Relaxed structures: BiSbTe3

In a sheet of BiSbTe3, a fraction x of the Te atoms was replaced by Se. Every composition used one cell of 10 atoms with 6 of these sites, and the atoms and the in-plane lattice relaxed.

A sheet of BiSbTe2Se, relaxed in PBE (VASP):
10
Lattice="0 7.4339 0 -4.2899 0 0 0 0 20.3615" pbc="T T F"
Te 0 4.971 6.356
Se -2.145 1.227 6.631
Sb -2.145 6.259 8.009
Sb 0 2.43 8.118
Te -2.145 3.722 10.043
Te 0 7.43 10.111
Bi -2.145 1.274 12.171
Bi 0 4.905 12.261
Se 0 2.476 13.734
Te -2.145 6.192 14.006

A sheet of BiSbTeSe2, relaxed in PBE (VASP):
10
Lattice="0 7.2781 0 -4.2076 0 0 0 0 20.1534" pbc="T T F"
Te 0 4.863 6.234
Se -2.104 1.239 6.638
Sb -2.104 6.091 7.96
Sb 0 2.453 8.16
Se -2.104 3.62 10.003
Te 0 7.277 10.016
Bi 0 4.778 12.047
Bi -2.104 1.246 12.1
Se -2.104 6.029 13.565
Se 0 2.434 13.686

A sheet of Bi2Sb2TeSe5, relaxed in PBE (VASP):
10
Lattice="0 7.2172 0 -4.1664 0 0 0 0 20.084" pbc="T T F"
Se -2.083 1.197 6.434
Se 0 4.833 6.537
Sb 0 2.375 7.943
Sb -2.083 6.071 8.015
Se 0 0.003 9.936
Te -2.083 3.614 9.946
Bi -2.083 1.143 11.963
Bi 0 4.84 12.086
Se 0 2.376 13.536
Se -2.083 6.026 13.668
